Relaxed structures: Sr3RuFe2O9

In Sr3RuFe2O9, every O atom was replaced by S or Se. Each began in the structure of Sr3RuFe2O9, and the atoms and the lattice relaxed within its symmetry.

Sr3RuFe2S9 (P-3m1), spin-polarized, unstable to distortion according to a learned potential, relaxed in r2SCAN (VASP) (doubtful):
{"group": "P-3m1", "cell": {"a": 6.629, "c": 8.21}, "sites": [["Fe", "2d", "1/3", "2/3", 0.8342], ["Ru", "1b", 0, 0, 0.5], ["S", "3e", 0, 0.5, 0], ["S", "6i", 0.1666, 0.3332, 0.6676], ["Sr", "1a", 0, 0, 0], ["Sr", "2d", "1/3", "2/3", 0.3282]]}

Sr3RuFe2Se9 (P-3m1), spin-polarized, unstable to distortion according to a learned potential, relaxed in r2SCAN (VASP) (doubtful):
{"group": "P-3m1", "cell": {"a": 6.965, "c": 8.701}, "sites": [["Fe", "2d", "1/3", "2/3", 0.8297], ["Ru", "1b", 0, 0, 0.5], ["Se", "3e", 0, 0.5, 0], ["Se", "6i", 0.1654, 0.3308, 0.6695], ["Sr", "1a", 0, 0, 0], ["Sr", "2d", "1/3", "2/3", 0.317]]}
